Relaxed structures: Ru3Co4Ag

In Ru3Co4Ag, a fraction x of the Ag atoms was replaced by Cu. Every composition used one cell of 16 atoms with 2 of these sites, and the atoms and the lattice relaxed.

Ru3Co4Ag (P1), spin-polarized, relaxed in PBEsol:
16
Lattice="-4.8281 1.3236 0.0335 -0.0002 5.2937 0.0001 -0.5083 -1.3235 -7.7317" pbc="T T T"
Ru -1.794 0 -7.429
Ru -1.794 2.647 -7.429
Co -5.068 2.647 -5.892
Co -5.068 5.294 -5.892
Co -2.926 1.323 -5.484
Co -2.926 3.97 -5.484
Co -1.288 0 -4.201
Co -1.288 2.647 -4.201
Co -4.136 2.647 -3.758
Co -4.137 5.294 -3.758
Ag -2.438 1.323 -2.262
Ag -2.438 3.97 -2.262
Ru -0.168 0 -1.722
Ru -0.168 2.647 -1.722
Ru -3.527 2.647 -0.044
Ru -3.527 5.294 -0.044

Ru3Co4Cu (Cm), spin-polarized, relaxed in PBEsol:
{"group": "Cm", "cell": {"a": 9.359, "b": 2.616, "c": 8.754, "beta": 118.77}, "sites": [["Co", "2a", 0.1208, 0, 0.7158], ["Co", "2a", 0.1328, 0.5, 0.4861], ["Co", "2a", 0.3673, 0.5, 0.7626], ["Co", "2a", 0.3766, 0, 0.5311], ["Cu", "2a", 0.3834, 0.5, 0.2866], ["Ru", "2a", 0.1184, 0.5, 0.9667], ["Ru", "2a", 0.1273, 0, 0.2332], ["Ru", "2a", 0.3732, 0, 0.0179]]}
